Crystal record: Hf4Ni3P8 (P-4m2)

This crystal was derived from Ti4Ni3P8 (P-4m2; itself made from Hf4Ni3As8 by substitution) by replacing Ti by Hf.

We optimised the atoms and lattice with plane-wave PBE in VASP, keeping the symmetry. For comparison we relaxed it with the machine-learned potential SevenNet-l3i5.

Computing times, on virtual CPUs of a shared server
Method | k-points | One run
PBE (VASP) | 8×8×2 | not given
r2SCAN (GPAW) | 8×8×2 | 5.4 min on 8 CPUs
SevenNet-l3i5 | n/a | 1.1 s on 1 CPU
One run is the wall time to compute the 15-atom cell from scratch, at fixed geometry with those k-points, plus any analysis of its bands, orbitals and charges, which differs between methods.

The density of states is a broadened average over interpolated bands, and can be 20% or more from the value at the Fermi level itself. The properties listed below are for a state with no moment on Ni. The formation energy's elemental references include orthorhombic P.

The crystal is tetragonal (P-4m2). Its primitive cell in fractional coordinates:
a, b, c = 3.586, 3.586, 17.414 Å; α, β, γ = 90°, 90°, 90°
P 0.5 0 0.9272
P 0.5 0 0.4184
P 0 0.5 0.0728
P 0 0.5 0.5816
P 0 0 0.7547
P 0 0 0.2453
P 0.5 0.5 0.7546
P 0.5 0.5 0.2454
Hf 0.5 0 0.128
Hf 0.5 0 0.6374
Hf 0 0.5 0.872
Hf 0 0.5 0.3626
Ni 0 0 0.5
Ni 0.5 0.5 0
Ni 0.5 0.5 0.5

Method | Formation energy (eV/atom) | Volume per atom (Å³) | Density of states within 0.4 eV of E_F (states/eV per atom)
PBE | −0.915 | 14.93 | 0.38
SevenNet-l3i5 | −0.924 | 14.90 | n/a

It has no band gap in PBE.

At 0 K, SevenNet-l3i5 finds it unstable, with imaginary vibration at the zone centre (down to 97i cm⁻¹).